Relaxed structures: HfZrSiGeTe8

A uniaxial stress strained a sheet of HfZrSiGeTe8 along a shortest lattice vector. Positive strain is tensile. The atoms and the rest of the lattice relaxed, so that the only stress is the imposed one.

A sheet of HfZrSiGeTe8, -1% uniaxial strain along a shortest lattice vector, relaxed in PBE:
12
Lattice="3.9662 0 0 0 11.0418 0 0 0 20.3587" pbc="T T F"
Te 0 8.091 6.521
Te 0 10.55 7.783
Te 1.983 5.451 8.198
Hf 1.983 8.496 8.67
Te 1.983 2.147 9.753
Si 0 5.105 9.922
Ge 1.983 10.603 10.598
Te 0 7.636 10.685
Zr 0 3.021 11.791
Te 0 11.001 12.392
Te 1.983 5.092 12.65
Te 1.983 2.664 13.963

A sheet of HfZrSiGeTe8, +1% uniaxial strain along a shortest lattice vector, relaxed in PBE:
12
Lattice="4.0463 0 0 0 11.02 0 0 0 20.3587" pbc="T T F"
Te 0 8.076 6.546
Te 0 10.529 7.813
Te 2.023 5.443 8.211
Hf 2.023 8.479 8.677
Te 2.023 2.144 9.769
Si 0 5.092 9.913
Ge 2.023 10.579 10.607
Te 0 7.622 10.669
Zr 0 3.016 11.785
Te 0 10.981 12.377
Te 2.023 5.081 12.623
Te 2.023 2.658 13.938

A sheet of HfZrSiGeTe8, +2% uniaxial strain along a shortest lattice vector, relaxed in PBE:
12
Lattice="4.0864 0 0 0 11.0095 0 0 0 20.3587" pbc="T T F"
Te 0 8.068 6.559
Te 0 10.518 7.827
Te 2.043 5.439 8.218
Hf 2.043 8.471 8.681
Te 2.043 2.142 9.777
Si 0 5.087 9.908
Ge 2.043 10.568 10.611
Te 0 7.615 10.662
Zr 0 3.013 11.782
Te 0 10.972 12.369
Te 2.043 5.076 12.609
Te 2.043 2.655 13.925

A sheet of HfZrSiGeTe8, +2% uniaxial strain along a shortest lattice vector, other dimensions held, relaxed in PBE:
12
Lattice="4.0864 0 0 0 11.0307 0 0 0 20.3587" pbc="T T F"
Te 0 8.081 6.563
Te 0 10.533 7.827
Te 2.043 5.453 8.22
Hf 2.043 8.487 8.684
Te 2.043 2.146 9.774
Si 0 5.099 9.91
Ge 2.043 10.591 10.608
Te 0 7.63 10.665
Zr 0 3.019 11.779
Te 0 10.997 12.366
Te 2.043 5.081 12.609
Te 2.043 2.659 13.921
